Monoclinic Ta2NbPO2 from first principles

This crystal was modelled from Ta2NbPN2 (Pm; itself made from TaN by substitution) by replacing N by O.

Structure relaxed by PBEsol in the program GPAW. Relaxed separately: the machine-learned potential SevenNet-l3i5.

Computing times, on virtual CPUs of a shared Intel Xeon server
Method | k-points | One run
PBEsol (GPAW) | 8×13×8 | 2.9 min on 8 CPUs
r2SCAN (VASP) | 8×13×8 | not given
SevenNet-l3i5 | n/a | under 1 s on 1 CPU
One run is the wall time to compute the 6-atom cell from scratch, at fixed geometry with those k-points, plus any analysis of its bands, orbitals and charges, which differs between methods.

A machine-learned potential finds that this structure, once disturbed, distorts and gains at least 75 meV per atom. The formation energy's elemental references include orthorhombic P. The density of states is a broadened average over interpolated bands, and can be 20% or more from the value at the Fermi level itself.

Formation energy (eV/atom): PBEsol gives −1.275, SevenNet-l3i5 gives −1.309
Volume per atom (Å³): PBEsol gives 13.27, SevenNet-l3i5 gives 13.15
Density of states at E_F (states/eV per atom): PBEsol gives 0.39

It has no band gap in PBEsol, and the states at the Fermi level are mainly Ta d and Nb d. Local-orbital PBEsol in the program CP2K has no result, as it relaxes the crystal to another structure.

At 0 K, SevenNet-l3i5 finds almost no stiffness against one strain.

data_Ta2NbPO2
_symmetry_space_group_name_H-M 'Pm'
_symmetry_Int_Tables_number 6
_cell_length_a 5.041
_cell_length_b 3.127
_cell_length_c 5.574
_cell_angle_alpha 90
_cell_angle_beta 115.03
_cell_angle_gamma 90
loop_
_atom_site_label
_atom_site_fract_x
_atom_site_fract_y
_atom_site_fract_z
O1 0.0315 0 0.4116
O2 0.6166 0 0.5835
P1 0.3892 0 0.0071
Nb1 0.3387 0.5 0.6282
Ta1 0.8966 0 0.9913
Ta2 0.7274 0.5 0.3783